Relaxed structures: PbSn4

Films of PbSn4 with (100) faces were cut to different thicknesses. Each has the bulk's composition, and bare surfaces. Indices refer to the conventional cell of the ordered crystal (I-4m2). On the cubic axes of the simpler crystal in which Sn and Pb aren't told apart, (100) is of the type {110}. The in-plane lattice was held at the bulk's, and all atoms relaxed.

The (100) surface of PbSn4 (I-4m2), 4.7 Å film, relaxed in PBEsol:
20
Lattice="4.6819 0 0 0 33.0785 0 0 0 15.3411" pbc="T T F"
Sn 2.341 27.504 5.768
Pb 0 11.337 6.484
Sn 0 32.577 6.467
Sn 0 29.584 6.589
Sn 0 17.331 6.67
Sn 2.341 6.892 7.18
Sn 0 14.46 7.204
Pb 2.341 21.991 7.184
Sn 0 26.248 7.277
Sn 2.341 18.816 7.629
Sn 0 2.277 7.712
Sn 2.341 9.709 8.064
Sn 2.341 30.999 8.137
Pb 0 5.452 8.157
Sn 0 23.431 8.161
Sn 2.341 0.791 8.671
Sn 2.341 13.045 8.752
Sn 2.341 16.038 8.874
Pb 2.341 27.876 8.857
Sn 0 10.965 9.573

The (100) surface of PbSn4 (I-4m2), 7.0 Å film, relaxed in PBEsol:
30
Lattice="4.6819 0 0 0 33.0785 0 0 0 17.6821" pbc="T T F"
Pb 0 9.927 5.683
Sn 2.341 1.329 6.091
Sn 0 25.039 6.115
Pb 0 5.77 6.277
Sn 2.341 7.839 6.332
Sn 0 0.039 7.28
Sn 2.341 11.13 7.345
Sn 0 17.772 7.255
Sn 2.341 19.423 7.285
Sn 2.341 26.273 7.332
Sn 2.341 2.095 8.841
Sn 0 4.133 8.841
Sn 2.341 6.208 8.841
Sn 0 9.036 8.841
Sn 2.341 13.681 8.841
Sn 0 15.326 8.841
Pb 2.341 21.998 8.841
Sn 0 24.068 8.841
Pb 2.341 28.922 8.841
Sn 0 30.662 8.841
Sn 2.341 11.13 10.337
Sn 0 0.039 10.402
Sn 0 17.772 10.427
Sn 2.341 19.423 10.397
Sn 2.341 26.273 10.351
Sn 2.341 7.839 11.35
Pb 0 5.77 11.405
Sn 2.341 1.329 11.591
Sn 0 25.039 11.567
Pb 0 9.927 11.999
